Relaxed structures from a DFT study of Er on Ga's site in GaAs (F-43m)

They can include metastable forms and reference structures, such as a clean host or a free molecule. Learned potentials proposed many of the starting structures, and made any amorphous part.

A periodic cell (As27ErGa26), relaxed in r2SCAN:
54
Lattice="-8.502 0 8.502 0 8.502 8.502 -8.502 8.502 0" pbc="T T T"
Ga -5.672 2.854 2.83
Ga -2.876 0.035 2.874
Ga -8.507 5.63 2.887
As -7.083 7.102 4.242
As -4.25 4.265 4.252
As -9.914 9.933 4.257
Ga -5.63 0.037 5.626
Ga -8.505 2.844 5.67
Ga -2.828 2.852 5.669
Ga -11.335 5.676 5.668
Ga -5.667 5.684 5.662
Ga -8.503 8.505 5.667
Ga -5.673 11.344 5.673
As -7.083 4.266 7.077
As -9.917 7.091 7.085
As -4.248 7.103 7.078
As -12.744 9.936 7.086
As -7.084 9.922 7.087
As -9.911 12.767 7.092
Ga -11.338 2.848 8.505
Ga -5.662 2.856 8.492
Ga -14.116 5.63 8.501
Ga -2.891 5.63 8.493
Ga -8.502 5.671 8.501
Ga -11.336 8.506 8.498
Ga -5.667 8.505 8.505
Ga -8.501 11.336 8.502
Er -8.479 16.805 8.531
As -9.924 4.268 9.923
As -12.758 7.104 9.922
As -7.087 7.091 9.918
As -9.918 9.922 9.918
As -4.259 9.936 9.917
As -12.776 12.737 9.917
As -7.092 12.77 9.913
As -15.528 10.022 9.976
As -10.108 15.429 10.094
Ga -8.508 2.857 11.344
Ga -11.339 5.685 11.338
Ga -5.67 5.677 11.333
Ga -14.154 8.542 11.35
Ga -8.501 8.505 11.336
Ga -11.332 11.344 11.328
As -7.089 9.938 12.746
As -15.585 12.74 12.732
As -9.924 7.104 12.758
As -12.748 9.944 12.757
As -9.921 12.731 12.78
As -12.753 15.601 12.754
Ga -8.507 5.633 14.115
Ga -11.343 8.543 14.164
As -15.412 15.434 15.407
As -9.955 9.99 15.557
As -12.726 12.734 15.586

A periodic cell (As27ErGa26, charge +2), relaxed in r2SCAN:
54
Lattice="-8.502 0 8.502 0 8.502 8.502 -8.502 8.502 0" pbc="T T T"
Ga -5.713 3.008 2.791
Ga -2.984 0.29 2.958
Ga -8.573 5.682 2.989
As -4.26 4.337 4.244
As -7.099 7.116 4.287
As -9.916 10.011 4.33
Ga -5.536 0.285 5.521
Ga -2.805 3.013 5.696
Ga -11.304 5.644 5.704
Ga -5.711 5.671 5.693
Ga -8.519 8.525 5.695
As -7.108 4.205 7.09
As -9.912 7.083 7.093
As -4.306 7.12 7.079
As -12.671 10.013 7.091
As -7.111 9.973 7.089
As -9.864 12.954 7.141
Ga -14.017 5.687 8.436
Ga -8.514 5.633 8.492
Ga -11.307 8.526 8.488
Ga -5.721 8.525 8.496
Ga -14.269 11.236 8.505
Ga -8.514 11.412 8.492
Er -8.51 16.091 8.499
Ga -3.01 5.687 8.556
As -15.697 9.711 9.808
As -9.915 4.205 9.899
As -12.715 7.117 9.909
As -7.112 7.081 9.893
As -9.914 9.973 9.898
As -4.352 10.013 9.892
As -12.845 12.647 9.919
As -7.154 12.947 9.851
As -10.372 15.453 10.355
Ga -17 11.236 11.238
Ga -5.721 5.643 11.281
Ga -11.309 5.672 11.298
Ga -14.192 8.522 11.314
Ga -8.506 8.525 11.287
Ga -11.363 11.323 11.348
As -9.923 7.12 12.703
As -12.76 9.877 12.747
As -7.107 10.008 12.658
As -15.588 12.649 12.661
As -12.759 15.514 12.742
As -9.934 12.65 12.83
Ga -8.445 5.687 13.997
Ga -14.161 11.323 14.144
Ga -11.328 8.525 14.181
Ga -8.524 11.234 14.251
As -15.155 15.458 15.139
As -12.682 12.652 15.573
As -9.821 9.713 15.69
Ga -11.258 11.238 16.982

A periodic cell (As27ErGa26, charge -2), relaxed in r2SCAN:
54
Lattice="-8.502 0 8.502 0 8.502 8.502 -8.502 8.502 0" pbc="T T T"
Ga -0.21 2.664 2.822
Ga -5.585 8.482 2.916
As -7.093 7.072 4.243
As -4.248 4.266 4.255
As -10.05 9.844 4.306
Ga -5.641 5.709 5.682
Ga -8.535 8.47 5.663
Ga -11.321 11.349 5.682
As -7.066 4.253 7.041
As -12.694 9.845 6.957
As -9.934 7.017 7.066
As -4.198 7.098 7.118
As -7.106 9.9 7.069
As -9.913 12.795 7.087
Ga -5.697 2.645 8.296
Ga -8.507 5.617 8.497
Ga -11.333 8.47 8.467
Ga -5.675 8.492 8.495
Ga -8.52 11.336 8.48
Ga -11.276 14.183 8.577
Er -16.487 9.013 9.018
As -12.783 12.687 9.767
As -9.967 4.254 9.937
As -12.757 7.074 9.908
As -7.097 7.055 9.909
As -9.93 9.9 9.898
As -4.266 9.93 9.91
As -7.109 12.781 9.893
As -9.883 15.686 9.883
As -14.987 10.566 10.534
Ga -2.888 8.425 11.309
Ga -8.506 8.494 11.333
Ga -11.39 11.332 11.29
Ga -5.688 11.362 11.319
Ga -14.234 14.009 11.269
Ga -8.57 14.2 11.296
Ga -11.324 5.709 11.364
As -7.094 9.932 12.745
As -15.734 12.698 12.728
As -9.946 12.748 12.704
As -12.836 15.503 12.668
As -9.886 7.098 12.806
As -12.663 9.885 12.841
Ga -5.689 8.427 14.117
Ga -14.214 11.331 14.113
Ga -11.385 14.15 14.118
Ga -8.544 11.367 14.151
Ga -16.928 14.189 14.232
Ga -11.227 8.55 14.278
As -12.801 12.748 15.557
As -15.613 15.684 15.623
As -9.841 9.985 15.671
Ga -14.205 14.198 16.936
Ga -11.361 11.365 16.963

A periodic cell (As27ErGa26, charge -2, atomic moments summing to 1.1 μB), relaxed in r2SCAN:
54
Lattice="-8.502 0 8.502 0 8.502 8.502 -8.502 8.502 0" pbc="T T T"
Ga -5.816 8.348 2.681
Ga -0.142 2.816 2.896
As -4.247 4.265 4.252
As -7.122 7.048 4.286
As -10.001 9.866 4.274
Ga -5.648 5.696 5.686
Ga -8.525 8.476 5.679
Ga -11.326 11.34 5.672
As -7.083 4.251 7.042
As -12.72 9.87 7.002
As -9.937 7.03 7.064
As -4.205 7.108 7.097
As -7.102 9.914 7.076
As -9.912 12.794 7.085
Ga -5.652 2.773 8.36
Ga -8.503 5.63 8.496
Ga -11.318 8.477 8.474
Ga -5.673 8.493 8.491
Ga -8.507 11.357 8.493
Ga -11.275 14.215 8.546
Er -16.484 8.931 9.039
As -12.735 12.74 9.809
As -9.957 4.249 9.921
As -12.707 7.05 9.882
As -7.093 7.061 9.91
As -9.923 9.915 9.901
As -4.261 9.928 9.91
As -7.096 12.8 9.906
As -9.892 15.649 9.926
As -15.02 10.623 10.521
Ga -2.885 8.438 11.317
Ga -8.508 8.496 11.332
Ga -11.418 11.287 11.313
Ga -5.688 11.36 11.318
Ga -14.209 14.057 11.291
Ga -8.57 14.178 11.338
Ga -11.313 5.696 11.355
As -12.794 9.791 12.71
As -7.092 9.929 12.748
As -9.965 12.702 12.717
As -12.803 15.523 12.702
As -9.9 7.107 12.799
As -15.682 12.764 12.794
Ga -14.186 11.286 14.091
Ga -11.371 14.119 14.132
Ga -14.18 16.945 14.125
Ga -11.292 8.59 14.208
Ga -8.559 11.333 14.168
Ga -16.95 14.237 14.246
As -12.783 12.702 15.544
As -15.567 15.664 15.631
As -9.84 9.915 15.663
Ga -11.336 11.328 16.948
Ga -14.161 14.181 16.938

A periodic cell (As27ErGa26, charge -4), relaxed in r2SCAN:
54
Lattice="-8.502 0 8.502 0 8.502 8.502 -8.502 8.502 0" pbc="T T T"
Ga -6.287 7.97 2.222
Ga -5.662 2.889 2.841
Ga -8.539 11.394 2.958
As -4.195 4.29 4.272
As -7.102 7.013 4.326
As -9.932 9.87 4.251
Ga -8.563 2.926 5.671
Ga -5.62 5.706 5.731
Ga -14.125 8.472 5.665
Ga -8.473 8.476 5.689
Ga -11.235 11.362 5.669
As -12.625 9.908 6.993
As -7.048 4.267 7.073
As -9.905 7.04 7.071
As -4.151 7.113 7.114
As -7.052 9.935 7.081
As -9.864 12.828 7.109
Ga -6.139 2.214 8.123
Ga -14.134 5.746 8.43
Ga -8.465 5.648 8.501
Ga -11.269 8.504 8.469
Ga -5.641 8.485 8.495
Ga -8.468 11.369 8.515
Ga -11.364 14.095 8.619
Er -16.674 9.083 9.095
As -12.908 12.564 9.719
As -12.653 7.085 9.885
As -7.058 7.071 9.943
As -4.241 9.949 9.924
As -9.908 9.952 9.931
As -7.063 12.84 9.92
As -9.921 15.574 9.893
As -9.918 4.263 9.95
As -15 10.534 10.666
Ga -11.503 11.294 11.316
Ga -14.142 14.012 11.265
Ga -11.354 16.924 11.304
Ga -11.275 5.746 11.368
Ga -8.476 8.533 11.355
Ga -8.581 14.183 11.379
As -12.838 9.729 12.644
As -10.002 12.696 12.687
As -12.795 15.535 12.694
As -9.864 7.149 12.836
As -7.065 9.968 12.788
As -15.617 12.821 12.856
Ga -14.101 11.258 14.055
Ga -11.352 14.136 14.124
Ga -11.311 8.679 14.176
Ga -16.87 14.316 14.312
As -12.793 12.746 15.539
As -9.883 9.996 15.626
As -15.572 15.795 15.718
Ga -11.344 11.386 16.948

A periodic cell (As27ErGa26, charge -3, atomic moments summing to 0.6 μB), relaxed in r2SCAN:
54
Lattice="-8.502 0 8.502 0 8.502 8.502 -8.502 8.502 0" pbc="T T T"
Ga -6.348 7.814 2.162
Ga -5.674 2.886 2.824
Ga -8.53 11.344 2.877
As -4.219 4.27 4.275
As -7.122 7.019 4.342
As -9.945 9.902 4.252
Ga -5.635 5.686 5.719
Ga -8.498 8.503 5.683
Ga -11.287 11.34 5.694
As -12.724 9.915 7.039
As -7.083 4.245 7.074
As -9.925 7.072 7.074
As -4.188 7.117 7.101
As -7.068 9.946 7.079
As -9.887 12.815 7.105
Ga -14.111 5.696 8.43
Ga -5.734 2.73 8.452
Ga -8.498 5.659 8.498
Ga -11.31 8.51 8.488
Ga -5.659 8.503 8.491
Ga -8.48 11.372 8.518
Ga -11.296 14.203 8.576
Er -16.596 9.018 8.944
As -12.759 12.714 9.834
As -9.921 4.245 9.929
As -12.656 7.045 9.888
As -7.079 7.081 9.926
As -9.923 9.948 9.929
As -4.25 9.949 9.915
As -7.078 12.836 9.918
As -9.887 15.639 9.928
As -14.968 10.393 10.62
Ga -8.505 8.515 11.345
Ga -2.852 8.463 11.313
Ga -14.183 14.081 11.31
Ga -11.284 5.696 11.368
Ga -11.461 11.259 11.381
Ga -8.581 14.182 11.385
As -12.865 9.729 12.644
As -9.988 12.705 12.717
As -12.778 15.563 12.712
As -9.893 7.125 12.816
As -7.08 9.954 12.757
As -15.631 12.778 12.817
Ga -14.104 11.261 14.064
Ga -11.354 14.141 14.144
Ga -14.164 16.976 14.145
Ga -11.343 8.647 14.156
Ga -8.564 11.365 14.165
Ga -16.917 14.261 14.254
As -12.775 12.719 15.532
As -9.901 9.953 15.603
As -15.545 15.689 15.647
Ga -11.336 11.361 16.944

A periodic cell (As27ErGa26, charge -1, atomic moments summing to 0.6 μB), relaxed in r2SCAN:
54
Lattice="-8.502 0 8.502 0 8.502 8.502 -8.502 8.502 0" pbc="T T T"
Ga -5.662 2.855 2.841
Ga -2.87 0.024 2.869
Ga -0.003 2.85 2.854
Ga -8.492 5.643 2.887
As -4.242 4.262 4.26
As -7.074 7.103 4.255
As -9.918 9.923 4.262
Ga -5.633 0.023 5.633
Ga -8.499 2.87 5.661
Ga -11.324 5.685 5.681
Ga -5.652 5.684 5.679
Ga -8.491 8.508 5.68
Ga -11.324 11.342 5.68
Ga -5.659 11.343 5.682
As -7.074 4.268 7.086
As -9.908 7.097 7.096
As -4.237 7.104 7.093
As -12.741 9.923 7.086
As -7.079 9.929 7.093
As -9.91 12.768 7.094
Ga -11.344 2.87 8.506
Ga -5.646 2.852 8.498
Ga -14.116 5.641 8.513
Ga -8.491 5.672 8.514
Ga -11.325 8.508 8.514
Ga -5.655 8.509 8.515
Ga -8.492 11.341 8.513
Ga -11.365 14.14 8.514
Er -8.499 16.952 8.502
As -9.918 4.267 9.93
As -12.748 7.101 9.932
As -7.08 7.098 9.924
As -9.912 9.928 9.926
As -4.251 9.944 9.92
As -12.76 12.744 9.919
As -7.085 12.778 9.919
As -15.482 10.037 10.02
As -10.057 15.468 10.075
Ga -8.489 8.508 11.349
Ga -11.321 11.344 11.345
Ga -14.167 14.171 11.338
Ga -11.325 5.683 11.353
Ga -14.131 8.531 11.374
As -15.587 12.743 12.743
As -9.91 7.104 12.767
As -12.739 9.944 12.766
As -7.085 9.944 12.755
As -9.918 12.76 12.773
As -12.751 15.602 12.755
Ga -16.99 14.138 14.139
Ga -11.338 8.531 14.167
As -15.429 15.464 15.449
As -10.003 10.047 15.505
As -12.733 12.759 15.588

A periodic cell (As27ErGa26, charge +1, atomic moments summing to 0.7 μB), relaxed in r2SCAN:
54
Lattice="-8.502 0 8.502 0 8.502 8.502 -8.502 8.502 0" pbc="T T T"
Ga -5.684 2.911 2.82
Ga -2.914 0.125 2.902
Ga -8.527 5.636 2.937
As -4.256 4.297 4.245
As -7.099 7.116 4.258
As -9.918 9.968 4.271
Ga -5.598 0.125 5.59
Ga -8.504 2.8 5.722
Ga -2.831 2.904 5.668
Ga -11.321 5.692 5.685
Ga -5.686 5.691 5.666
Ga -8.513 8.534 5.675
As -7.091 4.264 7.085
As -9.912 7.109 7.092
As -4.278 7.109 7.084
As -12.729 9.969 7.085
As -7.092 9.952 7.085
As -9.909 12.818 7.093
Ga -11.284 2.801 8.503
Ga -5.693 2.836 8.495
Ga -14.067 5.637 8.481
Ga -2.942 5.641 8.496
Ga -8.504 5.681 8.501
Ga -11.328 8.534 8.492
Ga -5.685 8.53 8.503
Ga -8.51 11.372 8.494
Er -8.418 16.495 8.587
As -9.917 4.264 9.915
As -12.743 7.116 9.908
As -7.094 7.107 9.91
As -15.575 9.938 9.925
As -9.918 9.952 9.913
As -4.286 9.969 9.911
As -12.805 12.711 9.931
As -7.111 12.825 9.894
As -10.24 15.387 10.212
Ga -8.504 2.833 11.308
Ga -11.335 5.691 11.321
Ga -5.684 5.695 11.318
Ga -14.155 8.546 11.349
Ga -8.5 8.529 11.32
Ga -11.341 11.35 11.343
As -9.918 7.11 12.729
As -7.094 9.967 12.721
As -15.573 12.71 12.699
As -12.736 9.924 12.77
As -9.929 12.696 12.824
As -12.752 15.593 12.754
Ga -8.503 5.64 14.061
Ga -11.323 8.528 14.185
Ga -14.163 11.35 14.165
As -15.292 15.388 15.268
As -9.866 9.851 15.644
As -12.683 12.696 15.579

A periodic cell (As27ErGa26, charge +1, atomic moments summing to 0.7 μB), relaxed in r2SCAN:
54
Lattice="-8.502 0 8.502 0 8.502 8.502 -8.502 8.502 0" pbc="T T T"
Ga -5.69 2.916 2.821
Ga -2.918 0.118 2.901
Ga -8.545 5.655 2.929
As -4.268 4.31 4.242
As -7.106 7.128 4.257
As -9.931 9.974 4.267
Ga -5.609 0.119 5.594
Ga -8.509 2.795 5.739
Ga -2.846 2.909 5.662
Ga -11.321 5.689 5.691
Ga -5.697 5.701 5.67
Ga -8.522 8.548 5.676
As -7.097 4.268 7.093
As -9.918 7.117 7.095
As -4.281 7.115 7.084
As -12.741 9.974 7.083
As -7.097 9.958 7.09
As -9.924 12.817 7.086
Ga -11.274 2.794 8.505
Ga -5.674 2.866 8.502
Ga -14.083 5.653 8.472
Ga -8.507 5.692 8.507
Ga -2.936 5.656 8.494
Ga -11.335 8.547 8.493
Ga -5.688 8.537 8.506
Ga -8.52 11.385 8.493
Er -8.337 16.544 8.673
As -9.919 4.266 9.917
As -12.755 7.127 9.91
As -7.095 7.114 9.919
As -9.923 9.959 9.917
As -4.286 9.972 9.916
As -12.786 12.73 9.937
As -7.118 12.833 9.896
As -15.537 10.005 9.977
As -10.23 15.42 10.182
Ga -8.507 2.865 11.334
Ga -11.34 5.699 11.317
Ga -5.686 5.7 11.327
Ga -8.507 8.537 11.326
Ga -14.145 8.565 11.37
Ga -11.341 11.354 11.357
As -9.927 7.115 12.733
As -7.096 9.971 12.729
As -15.577 12.729 12.727
As -12.719 9.919 12.795
As -9.919 12.704 12.827
As -12.751 15.595 12.764
Ga -8.514 5.657 14.076
Ga -11.301 8.532 14.214
Ga -14.157 11.353 14.174
As -15.329 15.418 15.285
As -12.685 12.702 15.596
As -9.838 9.83 15.68

A periodic cell (As27ErGa26), relaxed in r2SCAN:
54
Lattice="-8.502 0 8.502 0 8.502 8.502 -8.502 8.502 0" pbc="T T T"
Er -8.371 8.261 0.129
Ga -2.892 0.022 2.868
As -4.263 4.274 4.238
As -7.098 7.113 4.238
As -9.933 9.937 4.237
Ga -5.635 0.023 5.611
Ga -8.498 2.824 5.692
Ga -2.847 2.853 5.653
Ga -11.332 5.673 5.671
Ga -5.679 5.694 5.654
Ga -8.519 8.523 5.659
As -7.082 4.273 7.081
As -9.923 7.1 7.082
As -4.26 7.097 7.085
As -12.764 9.937 7.07
As -7.093 9.928 7.081
As -9.929 12.769 7.074
Ga -11.314 2.822 8.505
Ga -5.649 2.874 8.492
Ga -2.9 5.626 8.49
Ga -8.506 5.681 8.499
Ga -11.344 8.523 8.487
Ga -5.675 8.514 8.502
Ga -8.515 11.346 8.488
As -9.925 4.271 9.92
As -12.765 7.111 9.906
As -7.086 7.093 9.916
As -9.921 9.929 9.912
As -4.264 9.937 9.917
As -12.766 12.738 9.922
As -7.105 12.779 9.901
As -15.48 10.07 10.022
As -10.131 15.417 10.091
Ga -11.348 5.694 11.325
Ga -5.674 5.674 11.329
Ga -8.501 8.512 11.329
Ga -11.331 11.341 11.338
Ga -5.684 11.364 11.321
Ga -8.511 2.873 11.351
Ga -14.13 8.553 11.375
Ga -8.527 14.129 11.396
As -9.919 7.098 12.745
As -7.089 9.937 12.742
As -15.583 12.737 12.737
As -12.716 9.933 12.791
As -9.916 12.715 12.799
As -12.754 15.59 12.753
Ga -8.512 5.625 14.101
Ga -11.312 8.523 14.196
Ga -14.169 11.342 14.174
As -15.412 15.415 15.373
As -9.899 9.934 15.609
As -12.707 12.716 15.588
Ga -14.111 14.127 16.98

A periodic cell (As64ErGa63, charge +1, atomic moments summing to 0.6 μB), relaxed in r2SCAN:
128
Lattice="-11.336 0 11.336 0 11.336 11.336 -11.336 11.336 0" pbc="T T T"
Ga -2.831 5.658 2.829
Ga -5.668 8.494 2.828
Ga -8.464 11.336 2.873
Ga -11.332 14.193 2.874
As -4.254 4.245 4.25
As -7.088 7.078 4.248
As -9.924 9.904 4.249
As -12.76 12.738 4.255
Ga -2.837 2.831 5.668
Ga -5.671 5.666 5.666
Ga -14.168 8.487 5.682
Ga -8.509 8.494 5.668
Ga -2.831 8.493 5.664
Ga -11.341 11.327 5.668
Ga -5.659 11.311 5.678
Ga -8.498 14.15 5.674
Ga -11.336 16.987 5.658
As -7.087 4.245 7.083
As -9.92 7.071 7.09
As -4.253 7.078 7.084
As -12.754 9.908 7.09
As -7.092 9.901 7.089
As -15.588 12.746 7.085
As -9.924 12.736 7.087
As -12.755 15.577 7.083
Ga -11.326 19.774 8.449
Ga -5.669 2.832 8.5
Ga -14.163 5.653 8.51
Ga -8.508 5.658 8.506
Ga -2.838 5.664 8.498
Ga -16.991 8.488 8.505
Ga -11.337 8.493 8.505
Ga -5.673 8.493 8.506
Ga -14.169 11.337 8.503
Ga -8.505 11.329 8.505
Ga -2.86 11.325 8.477
Ga -5.666 14.148 8.505
Ga -11.336 14.167 8.5
Ga -8.497 16.983 8.5
As -9.918 4.23 9.921
As -12.749 7.067 9.924
As -7.091 7.069 9.919
As -15.582 9.908 9.919
As -9.922 9.906 9.922
As -4.254 9.899 9.923
As -18.418 12.738 9.913
As -12.752 12.749 9.92
As -7.087 12.735 9.925
As -15.589 15.577 9.917
As -9.923 15.576 9.922
As -12.756 18.408 9.917
Ga -11.334 5.651 11.339
Ga -14.168 8.493 11.335
Ga -8.504 8.492 11.337
Ga -17.005 11.327 11.332
Ga -11.337 11.333 11.336
Ga -5.669 11.325 11.341
Ga -19.799 14.192 11.341
Ga -14.172 14.168 11.337
Ga -8.501 14.167 11.335
Ga -2.861 14.177 11.336
Ga -17.015 16.987 11.337
Ga -11.338 17.002 11.335
Ga -5.651 16.981 11.337
Ga -14.224 19.774 11.346
Er -11.308 22.576 11.365
As -18.423 9.904 12.749
As -15.585 12.736 12.749
As -12.752 4.23 12.755
As -15.583 7.071 12.753
As -9.92 7.068 12.752
As -12.751 9.906 12.751
As -7.09 9.907 12.755
As -9.921 12.748 12.752
As -4.257 12.737 12.762
As -18.401 15.582 12.76
As -12.751 15.576 12.75
As -7.086 15.577 12.754
As -15.618 18.371 12.763
As -9.921 18.411 12.753
As -21.133 12.868 12.876
As -12.918 21.087 12.911
Ga -11.335 8.492 14.168
Ga -5.681 8.488 14.17
Ga -14.167 11.329 14.168
Ga -8.504 11.336 14.169
Ga -16.999 14.15 14.175
Ga -11.337 14.167 14.172
Ga -5.672 14.167 14.17
Ga -19.84 16.993 14.168
Ga -14.173 16.983 14.176
Ga -8.503 17.001 14.17
Ga -11.353 19.775 14.223
Ga -14.225 22.653 14.225
As -12.753 7.07 15.582
As -15.583 9.901 15.582
As -9.918 9.907 15.583
As -18.393 12.73 15.616
As -12.748 12.735 15.586
As -7.086 12.745 15.587
As -21.248 15.582 15.608
As -15.585 15.559 15.593
As -9.919 15.577 15.587
As -18.42 18.394 15.589
As -12.76 18.368 15.624
As -15.617 21.227 15.619
Ga -8.503 8.488 16.992
Ga -11.332 11.325 17.004
Ga -14.168 14.149 17.007
Ga -8.503 14.167 17.002
Ga -17.001 16.985 17.008
Ga -11.336 16.98 17.022
Ga -17.004 22.669 17.004
As -12.749 9.899 18.419
As -15.598 12.73 18.411
As -9.911 12.736 18.416
As -18.415 15.559 18.424
As -12.755 15.572 18.415
As -21.246 18.371 18.39
As -15.582 18.394 18.427
As -18.39 21.227 18.392
Ga -11.337 14.177 19.812
Ga -19.784 22.653 19.784
As -21.097 21.086 21.091
As -12.848 12.833 21.162
As -18.385 18.368 21.248
As -15.594 15.573 21.254
Ga -19.786 19.775 22.657

A periodic cell (As27ErGa26), relaxed in r2SCAN:
54
Lattice="-8.502 0 8.502 0 8.502 8.502 -8.502 8.502 0" pbc="T T T"
Ga 0.001 2.844 2.844
Ga -2.843 5.662 2.824
As -4.268 4.245 4.236
As -7.1 7.076 4.239
As -9.928 9.91 4.237
Ga -2.847 2.83 5.649
Ga -0.002 5.62 5.623
Ga -5.683 5.663 5.656
Ga -8.52 8.49 5.655
Ga -2.849 8.496 5.66
Ga -5.679 11.314 5.673
As -7.09 4.24 7.078
As -9.928 7.073 7.08
As -4.263 7.069 7.082
As -12.764 9.912 7.071
As -7.104 9.899 7.08
As -9.93 12.744 7.077
Ga -5.659 2.844 8.495
Ga -2.89 5.614 8.497
Ga -8.513 5.655 8.494
Ga -11.353 8.491 8.488
Ga -5.682 8.488 8.498
Ga -8.521 11.32 8.492
Ga -2.843 11.327 8.505
Ga -5.629 14.105 8.497
Er -8.482 16.842 8.553
As -9.923 4.24 9.919
As -12.763 7.074 9.913
As -7.099 7.071 9.913
As -9.932 9.9 9.909
As -4.264 9.904 9.916
As -12.774 12.72 9.914
As -7.106 12.737 9.911
As -15.489 10.017 10.01
As -10.101 15.405 10.088
Ga -5.683 5.655 11.326
Ga -8.513 8.489 11.33
Ga -11.344 11.313 11.332
Ga -5.686 11.324 11.326
Ga -14.147 8.508 11.36
Ga -2.886 8.493 11.368
Ga -8.522 14.099 11.39
As -15.592 12.721 12.742
As -9.925 7.069 12.752
As -12.749 9.905 12.766
As -7.095 9.903 12.751
As -9.931 12.703 12.781
As -12.765 15.572 12.756
Ga -5.648 8.493 14.133
Ga -8.511 11.322 14.17
Ga -11.343 14.152 14.175
As -15.437 15.42 15.435
As -9.983 9.97 15.537
As -12.738 12.708 15.59

A periodic cell (As64ErGa63), relaxed in r2SCAN:
128
Lattice="-11.336 0 11.336 0 11.336 11.336 -11.336 11.336 0" pbc="T T T"
Ga -5.659 5.659 0.003
Ga -5.67 2.836 2.836
Ga -8.5 5.67 2.833
Ga -2.88 0.001 2.879
As -4.251 4.254 4.251
As -7.083 7.087 4.251
As -9.918 9.922 4.252
As -12.752 12.756 4.252
Ga -8.499 2.835 5.664
Ga -2.835 2.836 5.669
Ga -11.331 5.658 5.676
Ga -5.667 5.67 5.669
Ga -14.168 8.499 5.673
Ga -8.501 8.502 5.668
Ga -11.336 11.338 5.669
Ga -5.664 11.333 5.671
Ga -8.5 14.17 5.669
Ga -11.334 16.998 5.664
As -7.084 4.252 7.084
As -9.918 7.084 7.083
As -4.249 7.088 7.085
As -12.751 9.92 7.085
As -7.082 9.917 7.084
As -15.589 12.752 7.079
As -9.918 12.755 7.085
As -12.753 15.59 7.081
Ga -8.452 0 8.452
Ga -5.663 2.835 8.498
Ga -11.338 2.862 8.476
Ga -14.164 5.666 8.505
Ga -8.499 5.672 8.501
Ga -2.832 5.668 8.499
Ga -16.996 8.501 8.5
Ga -11.334 8.502 8.5
Ga -5.668 8.502 8.503
Ga -14.17 11.338 8.497
Ga -8.499 11.336 8.5
Ga -11.337 14.172 8.499
Ga -5.665 14.168 8.504
As -9.914 4.255 9.917
As -12.749 7.087 9.92
As -7.081 7.082 9.921
As -15.583 9.921 9.917
As -9.917 9.92 9.918
As -4.25 9.919 9.918
As -18.417 12.756 9.916
As -12.752 12.754 9.916
As -7.085 12.754 9.92
As -15.587 15.589 9.916
As -9.917 15.586 9.917
As -12.75 18.421 9.917
Ga -14.196 2.864 11.331
Ga -8.464 2.872 11.338
Ga -11.335 5.667 11.336
Ga -14.17 8.502 11.336
Ga -8.499 8.502 11.334
Ga -17 11.337 11.333
Ga -11.335 11.337 11.334
Ga -5.667 11.336 11.335
Ga -14.169 14.172 11.332
Ga -8.499 14.172 11.337
Ga -17.006 16.996 11.334
Ga -11.335 17 11.333
Ga -14.219 19.788 11.34
Er -11.314 22.593 11.356
As -15.582 12.753 12.75
As -9.919 18.421 12.749
As -12.754 4.255 12.755
As -15.588 7.085 12.753
As -9.919 7.088 12.75
As -18.418 9.922 12.75
As -12.751 9.92 12.752
As -7.084 9.922 12.751
As -9.916 12.754 12.752
As -4.253 12.757 12.754
As -18.4 15.603 12.754
As -12.751 15.585 12.752
As -7.082 15.59 12.755
As -15.615 18.388 12.757
As -21.137 12.879 12.867
As -12.907 21.106 12.904
Ga -11.33 2.873 14.204
Ga -14.17 5.673 14.171
Ga -8.503 5.669 14.165
Ga -17.003 8.503 14.169
Ga -11.336 8.501 14.17
Ga -5.672 8.501 14.167
Ga -19.799 11.348 14.207
Ga -14.169 11.335 14.17
Ga -8.497 11.338 14.171
Ga -16.999 14.168 14.168
Ga -11.332 14.171 14.17
Ga -14.168 16.997 14.171
Ga -11.34 19.79 14.22
As -12.75 7.083 15.59
As -15.587 9.918 15.588
As -9.918 9.922 15.583
As -18.396 12.755 15.609
As -12.749 12.752 15.584
As -7.079 12.752 15.591
As -21.251 15.605 15.604
As -15.582 15.58 15.589
As -9.915 15.589 15.587
As -18.422 18.418 15.582
As -12.753 18.388 15.619
As -15.61 21.248 15.611
Ga -14.167 8.503 17.003
Ga -8.5 8.502 16.995
Ga -11.333 11.335 17.003
Ga -14.164 14.166 17.005
Ga -17 17.004 17.001
Ga -17.001 22.667 17.002
As -12.752 9.921 18.421
As -15.601 12.753 18.405
As -9.915 12.755 18.418
As -18.414 15.584 18.42
As -12.749 15.598 18.409
As -21.248 18.392 18.39
As -15.581 18.416 18.424
As -18.394 21.251 18.395
Ga -14.196 11.348 19.811
Ga -19.833 16.999 19.835
Ga -22.664 19.79 19.785
As -21.1 21.108 21.098
As -12.844 12.854 21.164
As -15.597 15.6 21.256
As -18.387 18.39 21.252
Ga -19.785 19.789 22.663

A periodic cell (As27ErGa26, charge +1, net moment 1 μB), relaxed in HSE06:
54
Lattice="-8.502 0 8.502 0 8.502 8.502 -8.502 8.502 0" pbc="T T T"
Ga -5.683 2.906 2.821
Ga -2.917 0.134 2.904
Ga -8.516 5.641 2.932
As -4.258 4.297 4.245
As -7.087 7.119 4.255
As -9.912 9.969 4.274
Ga -5.596 0.134 5.587
Ga -8.512 2.799 5.721
Ga -2.832 2.902 5.667
Ga -11.319 5.684 5.686
Ga -5.688 5.686 5.671
Ga -8.508 8.528 5.674
As -7.095 4.256 7.086
As -9.913 7.107 7.092
As -4.271 7.116 7.072
As -7.091 9.949 7.085
As -12.726 9.971 7.091
As -9.908 12.813 7.094
Ga -11.285 2.801 8.496
Ga -5.693 2.837 8.499
Ga -14.073 5.642 8.492
Ga -2.935 5.647 8.488
Ga -8.504 5.676 8.5
Ga -11.329 8.528 8.497
Ga -5.683 8.525 8.499
Ga -8.508 11.367 8.496
Er -8.431 16.496 8.574
As -9.916 4.257 9.91
As -12.746 7.118 9.919
As -7.095 7.106 9.91
As -15.586 9.938 9.915
As -9.918 9.949 9.914
As -4.287 9.971 9.903
As -12.793 12.717 9.928
As -7.11 12.82 9.896
As -10.244 15.388 10.22
Ga -8.5 2.834 11.308
Ga -11.33 5.685 11.319
Ga -5.685 5.69 11.317
Ga -8.504 8.525 11.323
Ga -14.164 8.553 11.34
Ga -11.341 11.343 11.345
As -9.929 7.116 12.735
As -7.1 9.971 12.72
As -15.577 12.717 12.711
As -12.738 9.913 12.768
As -9.923 12.703 12.812
As -12.751 15.585 12.755
Ga -8.511 5.647 14.068
Ga -11.313 8.543 14.194
Ga -14.161 11.343 14.165
As -15.284 15.389 15.265
As -12.696 12.703 15.584
As -9.857 9.857 15.654
